Relaxed structures: HfZrGe2O8

A uniaxial stress strained HfZrGe2O8 along [110]. Positive strain is tensile. The atoms and the rest of the lattice relaxed, so that the only stress is the imposed one.

HfZrGe2O8 (I-4), -1% uniaxial strain along [110], relaxed in PBE (VASP):
{"group": "C2", "cell": {"a": 6.861, "b": 10.67, "c": 4.88, "beta": 134.51}, "sites": [["Ge", "2a", 0, 0.998, 0], ["Ge", "2b", 0, 0.752, 0.5], ["Hf", "2b", 0, 0.2496, 0.5], ["O", "4c", 0.172, 0.0824, 0.9031], ["O", "4c", 0.175, 0.6689, 0.4065], ["O", "4c", 0.2315, 0.4174, 0.5568], ["O", "4c", 0.2317, 0.3313, 0.054], ["Zr", "2a", 0, 0.5005, 0]]}

HfZrGe2O8 (I-4), -0.5% uniaxial strain along [110], relaxed in PBE (VASP):
{"group": "C2", "cell": {"a": 6.896, "b": 10.657, "c": 4.89, "beta": 134.76}, "sites": [["Ge", "2a", 0, 0.999, 0], ["Ge", "2b", 0, 0.751, 0.5], ["Hf", "2b", 0, 0.2498, 0.5], ["O", "4c", 0.1724, 0.0824, 0.9036], ["O", "4c", 0.1755, 0.6689, 0.4069], ["O", "4c", 0.2313, 0.4175, 0.5575], ["O", "4c", 0.2316, 0.3313, 0.0548], ["Zr", "2a", 0, 0.5003, 0]]}

HfZrGe2O8 (I-4), +0.5% uniaxial strain along [110], relaxed in PBE (VASP):
{"group": "C2", "cell": {"a": 6.916, "b": 10.63, "c": 4.905, "beta": 134.76}, "sites": [["Ge", "2a", 0, 0.001, 0], ["Ge", "2b", 0, 0.249, 0.5], ["Hf", "2b", 0, 0.7502, 0.5], ["O", "4c", 0.172, 0.9176, 0.903], ["O", "4c", 0.1751, 0.3311, 0.4064], ["O", "4c", 0.2312, 0.5825, 0.5578], ["O", "4c", 0.2315, 0.6688, 0.0551], ["Zr", "2a", 0, 0.4997, 0]]}

HfZrGe2O8 (I-4), +1% uniaxial strain along [110], relaxed in PBE (VASP):
{"group": "C2", "cell": {"a": 6.902, "b": 10.616, "c": 4.909, "beta": 134.52}, "sites": [["Ge", "2a", 0, 0.002, 0], ["Ge", "2b", 0, 0.248, 0.5], ["Hf", "2b", 0, 0.7504, 0.5], ["O", "4c", 0.1712, 0.9177, 0.902], ["O", "4c", 0.1743, 0.3311, 0.4055], ["O", "4c", 0.2313, 0.5826, 0.5575], ["O", "4c", 0.2315, 0.6687, 0.0547], ["Zr", "2a", 0, 0.4995, 0]]}

HfZrGe2O8 (I-4), +1% uniaxial strain along [110], other dimensions held, relaxed in PBE (VASP):
{"group": "C2", "cell": {"a": 6.931, "b": 10.644, "c": 4.925, "beta": 134.71}, "sites": [["Ge", "2a", 0, 0.0013, 0], ["Ge", "2b", 0, 0.2487, 0.5], ["Hf", "2b", 0, 0.7502, 0.5], ["O", "4c", 0.1716, 0.918, 0.9023], ["O", "4c", 0.1747, 0.3308, 0.4058], ["O", "4c", 0.231, 0.5822, 0.5578], ["O", "4c", 0.2312, 0.669, 0.055], ["Zr", "2a", 0, 0.4997, 0]]}
